Relaxed structures: BaSrNb2O6

One point defect at a time was put into BaSrNb2O6: O vacancy (4-fold site); Nb vacancy; H interstitial. The perfect cell has 30 atoms. Its lattice was held, and the atoms relaxed.

A neutral O vacancy (4-fold site) in BaSrNb2O6 (P4/mmm), 30-atom cell, relaxed in PBE:
29
Lattice="-4.0938 -4.0938 -4.0844 -4.0938 4.0938 -4.0844 8.1875 0 -4.0844" pbc="T T T"
O -2.077 0.001 -10.198
O -2.009 -2.058 -8.165
O 1.995 -2.064 -8.172
Sr -4.098 -0.005 -8.17
Ba 0 0 -8.169
O -1.995 2.064 -8.166
O 2.009 2.058 -8.172
O 4.1 -2.019 -6.189
O -6.121 0.008 -6.15
O -4.102 2.013 -6.163
O -0.006 -2.075 -6.065
O -4.085 -2.013 -6.09
Nb -2.041 -2.045 -6.116
Nb 2.047 -2.047 -6.127
O -2.067 -0.008 -6.103
O 2.077 -0.001 -6.14
Nb -2.036 2.049 -6.123
Nb 2.047 2.047 -6.127
O 4.096 2.015 -6.15
Nb 6.13 2.045 -6.13
O -0.002 2.079 -6.103
Sr -4.09 0.005 -4.083
Ba 0.008 0.005 -4.079
Sr 4.094 0 -4.084
Ba 8.179 -0.005 -4.09
O -2.047 2.047 -4.084
Nb -2.052 -2.048 -2.053
O -2.077 -0.012 -2.079
O 2.077 0.012 -2.006

A neutral Nb vacancy in BaSrNb2O6 (P4/mmm), 30-atom cell, relaxed in PBE:
29
Lattice="-4.0938 -4.0938 -4.0844 -4.0938 4.0938 -4.0844 8.1875 0 -4.0844" pbc="T T T"
O 2.275 -0.165 -9.968
O -2.344 0.007 -10.042
Ba 0.136 0.087 -8.298
O 1.901 -2.282 -8.161
O 1.98 2.268 -7.96
Sr -4.276 0.226 -7.835
O 3.836 -2.105 -6.212
O -0.027 -1.759 -6.161
O 2.205 0.014 -6.203
O -4.062 -2.2 -6.108
Nb 1.974 -2.189 -6.135
Nb -2.022 -1.96 -6.143
O -2.205 -0.014 -6.05
O 0.027 1.759 -6.093
Nb 2.022 1.96 -6.11
Nb -1.974 2.189 -6.118
O 4.062 2.2 -6.146
O -3.836 2.105 -6.041
Sr 4.276 -0.226 -4.418
O -1.98 -2.268 -4.294
O 2.047 -2.047 -4.084
Sr -4.094 0 -4.084
O 2.047 2.047 -4.084
O -1.901 2.282 -4.092
Ba -0.136 -0.087 -3.956
O -2.275 0.165 -2.285
O 2.344 -0.007 -2.212
Nb -2.047 2.047 -2.042
Ba 0 0 0

A neutral H interstitial in BaSrNb2O6 (P4/mmm), 30-atom cell, relaxed in PBE:
31
Lattice="-4.0938 -4.0938 -4.0844 -4.0938 4.0938 -4.0844 8.1875 0 -4.0844" pbc="T T T"
Nb 2.054 -2.062 -10.167
O -2.046 0.009 -10.217
Ba 0.016 -0.031 -8.167
O 2.621 1.872 -8.209
O -1.972 -2.049 -8.14
O 2.129 -2.011 -8.132
Ba -8.147 -0.001 -8.127
Sr -4.029 -0.021 -8.115
O -1.897 2.069 -8.092
H 0.738 2.305 -7.484
O -4.024 1.991 -6.28
O -4.076 -2.023 -6.16
O -6.084 -0.026 -6.165
Nb 1.97 2.071 -6.204
Nb -2.009 -2.051 -6.095
Nb 2.108 -2.035 -6.074
O -2.023 -0.013 -6.112
O 2.045 0.01 -6.105
Nb -6.052 2.02 -6.088
Nb -2.007 2.033 -6.059
O 0.04 -2.09 -6.049
O 4.171 -2.018 -6.041
O 6.167 -0.028 -6.015
O 4.112 2.015 -5.991
O -0.054 2.061 -5.584
O -2.069 -2.013 -4.056
Sr 4.008 0.187 -4.132
Sr -4.019 -0.045 -4.019
Ba 0.044 -0.027 -4.027
O -2.234 1.952 -4.019
O 2.1 -0.005 -1.966
